Crystal record: HfWSn2Si4O16 (P-4m2)

HfWSn2Si4O16 was derived from HfSnSi2O8 (I-4m2; itself made from HfSiO4 by substitution) by replacing 50% of the Hf by W in an ordered pattern.

We optimised the atoms and lattice with plane-wave PBEsol in Quantum ESPRESSO, keeping the symmetry. For comparison we relaxed it with the machine-learned potential PET-MAD-S 1.6 and PBE (VASP).

Computing times, on virtual CPUs of a shared server
Method | k-points | One run
PBEsol (Quantum ESPRESSO) | 5×5×5 | 2.8 min on 16 CPUs
PBE (VASP) | 5×5×5 | not given
SCAN (VASP) | 5×5×5 | not given
PET-MAD-S 1.6 | n/a | under 1 s on 1 CPU
One run is the wall time to compute the 24-atom cell from scratch, at fixed geometry with those k-points, plus any analysis of its bands, orbitals and charges, which differs between methods.

The density of states is a broadened average over interpolated bands, and can be 20% or more from the value at the Fermi level itself.

The crystal is tetragonal, P-4m2 (No. 115), with a = 6.562 Å, c = 5.993 Å. Its sites are O 4j (0.313, 0, 0.072), 4k (1/2, 0.192, 0.426), 4j (0, 0.183, 0.315), 4k (0.323, 1/2, 0.195); Si 1d (0, 0, 1/2), 1b (1/2, 1/2, 0), 2g (1/2, 0, 0.251); Sn 2g (0, 1/2, 0.250); W 1c (1/2, 1/2, 1/2); Hf 1a (0, 0, 0).

Property | PBEsol | PET-MAD-S 1.6 | PBE
Formation energy (eV/atom) | −2.419 | n/a | −2.324
Volume per atom (Å³) | 10.75 | 10.63 | 11.01
Bulk modulus (GPa) | n/a | 215 | n/a
Density of states within 0.4 eV of E_F (states/eV per atom) | 0.21 | n/a | 0.22

It has no band gap in PBEsol, and the states at the Fermi level are mainly W d and O p.

At 0 K, PET-MAD-S 1.6 finds no imaginary vibration at the zone centre. Its PBEsol energy of mixing from HfSnSi2O8 and WSnSi2O8 in the I-4m2 structure is +4 meV/atom.